Relaxed structures: Pd3Ag

In Pd3Ag, every Pd atom was replaced by Cu, Pt or Au. Each began in the structure of Pd3Ag, and the atoms and the lattice relaxed within its symmetry.

Pd3Ag (I4/mmm), relaxed in r2SCAN (our DFT code):
{"group": "I4/mmm", "cell": {"a": 3.919, "c": 8.051}, "sites": [["Ag", "2b", 0, 0, 0.5], ["Pd", "2a", 0, 0, 0], ["Pd", "4d", 0, 0.5, 0.25]]}

Pd3Ag (I4/mmm), relaxed in vdW-DF3-opt2 (Quantum ESPRESSO):
{"group": "I4/mmm", "cell": {"a": 3.923, "c": 8.0}, "sites": [["Ag", "2b", 0, 0, 0.5], ["Pd", "2a", 0, 0, 0], ["Pd", "4d", 0, 0.5, 0.25]]}

Pd3Ag (I4/mmm), relaxed in optB86b-vdW (VASP):
{"group": "I4/mmm", "cell": {"a": 3.918, "c": 8.015}, "sites": [["Ag", "2b", 0, 0, 0.5], ["Pd", "2a", 0, 0, 0], ["Pd", "4d", 0, 0.5, 0.25]]}

Pd3Ag (I4/mmm), relaxed in r2SCAN+D3(BJ) (our DFT code):
{"group": "I4/mmm", "cell": {"a": 3.895, "c": 7.99}, "sites": [["Ag", "2b", 0, 0, 0.5], ["Pd", "2a", 0, 0, 0], ["Pd", "4d", 0, 0.5, 0.25]]}

Pd3Ag (I4/mmm), relaxed in HSE06 (our DFT code):
{"group": "I4/mmm", "cell": {"a": 3.899, "c": 8.194}, "sites": [["Ag", "2b", 0, 0, 0.5], ["Pd", "2a", 0, 0, 0], ["Pd", "4d", 0, 0.5, 0.25]]}

Pd3Ag (I4/mmm), relaxed in HISS (our DFT code):
{"group": "I4/mmm", "cell": {"a": 3.889, "c": 8.25}, "sites": [["Ag", "2b", 0, 0, 0.5], ["Pd", "2a", 0, 0, 0], ["Pd", "4d", 0, 0.5, 0.25]]}

Pd3Ag (I4/mmm), relaxed in WC (SIESTA):
{"group": "I4/mmm", "cell": {"a": 3.901, "c": 7.965}, "sites": [["Ag", "2b", 0, 0, 0.5], ["Pd", "2a", 0, 0, 0], ["Pd", "4d", 0, 0.5, 0.25]]}

Cu3Ag (I4/mmm), relaxed in PBEsol (our DFT code):
{"group": "I4/mmm", "cell": {"a": 3.706, "c": 7.406}, "sites": [["Ag", "2b", 0, 0, 0.5], ["Cu", "2a", 0, 0, 0], ["Cu", "4d", 0, 0.5, 0.25]]}

Cu3Ag (I4/mmm), relaxed in optB86b-vdW (VASP):
{"group": "I4/mmm", "cell": {"a": 3.741, "c": 7.49}, "sites": [["Ag", "2b", 0, 0, 0.5], ["Cu", "2a", 0, 0, 0], ["Cu", "4d", 0, 0.5, 0.25]]}

Cu3Ag (I4/mmm), relaxed in HISS (our DFT code):
{"group": "I4/mmm", "cell": {"a": 3.774, "c": 7.577}, "sites": [["Ag", "2b", 0, 0, 0.5], ["Cu", "2a", 0, 0, 0], ["Cu", "4d", 0, 0.5, 0.25]]}

Cu3Ag (I4/mmm), relaxed in WC (SIESTA):
{"group": "I4/mmm", "cell": {"a": 3.711, "c": 7.406}, "sites": [["Ag", "2b", 0, 0, 0.5], ["Cu", "2a", 0, 0, 0], ["Cu", "4d", 0, 0.5, 0.25]]}

Pt3Ag (I4/mmm), relaxed in optB86b-vdW (VASP):
{"group": "I4/mmm", "cell": {"a": 3.969, "c": 7.965}, "sites": [["Ag", "2b", 0, 0, 0.5], ["Pt", "2a", 0, 0, 0], ["Pt", "4d", 0, 0.5, 0.25]]}

Pt3Ag (I4/mmm), relaxed in HSE06 (our DFT code):
{"group": "I4/mmm", "cell": {"a": 3.935, "c": 8.047}, "sites": [["Ag", "2b", 0, 0, 0.5], ["Pt", "2a", 0, 0, 0], ["Pt", "4d", 0, 0.5, 0.25]]}

Pt3Ag (I4/mmm), relaxed in HISS (our DFT code):
{"group": "I4/mmm", "cell": {"a": 3.92, "c": 8.056}, "sites": [["Ag", "2b", 0, 0, 0.5], ["Pt", "2a", 0, 0, 0], ["Pt", "4d", 0, 0.5, 0.25]]}

Pt3Ag (I4/mmm), relaxed in WC (SIESTA):
{"group": "I4/mmm", "cell": {"a": 3.955, "c": 7.929}, "sites": [["Ag", "2b", 0, 0, 0.5], ["Pt", "2a", 0, 0, 0], ["Pt", "4d", 0, 0.5, 0.25]]}

Au3Ag (I4/mmm), relaxed in vdW-DF3-opt2 (Quantum ESPRESSO):
{"group": "I4/mmm", "cell": {"a": 4.102, "c": 8.227}, "sites": [["Ag", "2b", 0, 0, 0.5], ["Au", "2a", 0, 0, 0], ["Au", "4d", 0, 0.5, 0.25]]}

Au3Ag (I4/mmm), relaxed in optB86b-vdW (VASP):
{"group": "I4/mmm", "cell": {"a": 4.108, "c": 8.234}, "sites": [["Ag", "2b", 0, 0, 0.5], ["Au", "2a", 0, 0, 0], ["Au", "4d", 0, 0.5, 0.25]]}

Au3Ag (I4/mmm), relaxed in r2SCAN+D3(BJ) (our DFT code):
{"group": "I4/mmm", "cell": {"a": 4.085, "c": 8.207}, "sites": [["Ag", "2b", 0, 0, 0.5], ["Au", "2a", 0, 0, 0], ["Au", "4d", 0, 0.5, 0.25]]}

Au3Ag (I4/mmm), relaxed in WC (SIESTA):
{"group": "I4/mmm", "cell": {"a": 4.076, "c": 8.188}, "sites": [["Ag", "2b", 0, 0, 0.5], ["Au", "2a", 0, 0, 0], ["Au", "4d", 0, 0.5, 0.25]]}

Cu3Ag (I4/mmm), held on the lattice of Pd3Ag, relaxed in r2SCAN (our DFT code):
{"group": "I4/mmm", "cell": {"a": 3.919, "c": 8.05}, "sites": [["Ag", "2b", 0, 0, 0.5], ["Cu", "2a", 0, 0, 0], ["Cu", "4d", 0, 0.5, 0.25]]}

Cu3Ag (I4/mmm), held on the lattice of Pd3Ag, relaxed in PBEsol (our DFT code):
{"group": "I4/mmm", "cell": {"a": 3.894, "c": 7.927}, "sites": [["Ag", "2b", 0, 0, 0.5], ["Cu", "2a", 0, 0, 0], ["Cu", "4d", 0, 0.5, 0.25]]}

Cu3Ag (I4/mmm), held on the lattice of Pd3Ag, relaxed in optB86b-vdW (VASP):
{"group": "I4/mmm", "cell": {"a": 3.918, "c": 8.015}, "sites": [["Ag", "2b", 0, 0, 0.5], ["Cu", "2a", 0, 0, 0], ["Cu", "4d", 0, 0.5, 0.25]]}

Cu3Ag (I4/mmm), held on the lattice of Pd3Ag, relaxed in HSE06 (our DFT code):
{"group": "I4/mmm", "cell": {"a": 3.899, "c": 8.194}, "sites": [["Ag", "2b", 0, 0, 0.5], ["Cu", "2a", 0, 0, 0], ["Cu", "4d", 0, 0.5, 0.25]]}

Cu3Ag (I4/mmm), held on the lattice of Pd3Ag, relaxed in HISS (our DFT code):
{"group": "I4/mmm", "cell": {"a": 3.889, "c": 8.249}, "sites": [["Ag", "2b", 0, 0, 0.5], ["Cu", "2a", 0, 0, 0], ["Cu", "4d", 0, 0.5, 0.25]]}

Cu3Ag (I4/mmm), held on the lattice of Pd3Ag, relaxed in WC (SIESTA):
{"group": "I4/mmm", "cell": {"a": 3.901, "c": 7.964}, "sites": [["Ag", "2b", 0, 0, 0.5], ["Cu", "2a", 0, 0, 0], ["Cu", "4d", 0, 0.5, 0.25]]}
